Relaxed structures: Bi6Se2Te7

In Bi6Se2Te7, every Bi atom was replaced by Sc or Ga. Each began in the structure of Bi6Se2Te7, and the atoms and the lattice relaxed within its symmetry.

Ga6Se2Te7 (C2/m), unstable to distortion according to a learned potential, relaxed in rev-vdW-DF2 (VASP):
{"group": "C2/m", "cell": {"a": 6.982, "b": 12.055, "c": 9.449, "beta": 104.71}, "sites": [["Ga", "4i", 0.0774, 0.5, 0.8003], ["Ga", "8j", 0.1078, 0.1569, 0.7931], ["Se", "4i", 0.2155, 0, 0.6522], ["Te", "2a", 0, 0, 0], ["Te", "4g", 0, 0.3341, 0], ["Te", "8j", 0.2125, 0.3341, 0.6438]]}
